Computed properties of NaC8 (Fddd)

NaC8 was built from KC8 (Fddd) by replacing K by Na.

Method
The geometry is from PBE (VASP, 520 eV cutoff) under symmetry constraints. Values from the machine-learned potential PET-OMAD-S follow a separate relaxation.

Computing times, on virtual CPUs of a shared server
Method | k-points | One run
PBE (VASP) | 8×8×8 | 2.5 min on 6 CPUs
PET-OMAD-S | n/a | under 1 s on 1 CPU
One run is the wall time to compute the 18-atom cell from scratch, at fixed geometry with those k-points, plus any analysis of its bands, orbitals and charges, which differs between methods.

The density of states is a broadened average over interpolated bands, and can be 20% or more from the value at the Fermi level itself. The orbitals' densities at the program's own Fermi level add up to more than the PBE density of states. Two such values in three are over 10% too low, and some by half. The formation energy's elemental references include diamond-cubic C.

Structure
The crystal is orthorhombic (Fddd). Its primitive cell in POSCAR format:
NaC8
1.0
2.4927 4.3176 0
-2.4927 4.3176 0
2.4927 0 9.276
C Na
16 2
Direct
0.7923 0.0414 0.7501
0.7088 0.4576 0.2499
0.0414 0.7923 0.2499
0.4576 0.7088 0.7501
0.4577 0.2086 0.7499
0.5412 0.7924 0.2501
0.2086 0.4577 0.2501
0.7924 0.5412 0.7499
0.2912 0.5419 0.7501
0.2082 0.9587 0.2499
0.5419 0.2912 0.2499
0.9587 0.2082 0.7501
0.9588 0.7081 0.7499
0.0418 0.2913 0.2501
0.7081 0.9588 0.2501
0.2913 0.0418 0.7499
0.5 0.5 0
0.75 0.75 0.5

Properties
Property | PBE | PET-OMAD-S
Formation energy (eV/atom) | −0.098 | −0.025
Volume per atom (Å³) | 11.09 | 10.67
Bulk modulus (GPa) | n/a | 125
Density of states within 0.4 eV of E_F (states/eV per atom) | 0.19 | n/a

It has no band gap in PBE, and the states at the Fermi level are mainly C p.

Stability
At 0 K, PET-OMAD-S finds no imaginary vibration in a supercell of 72 atoms.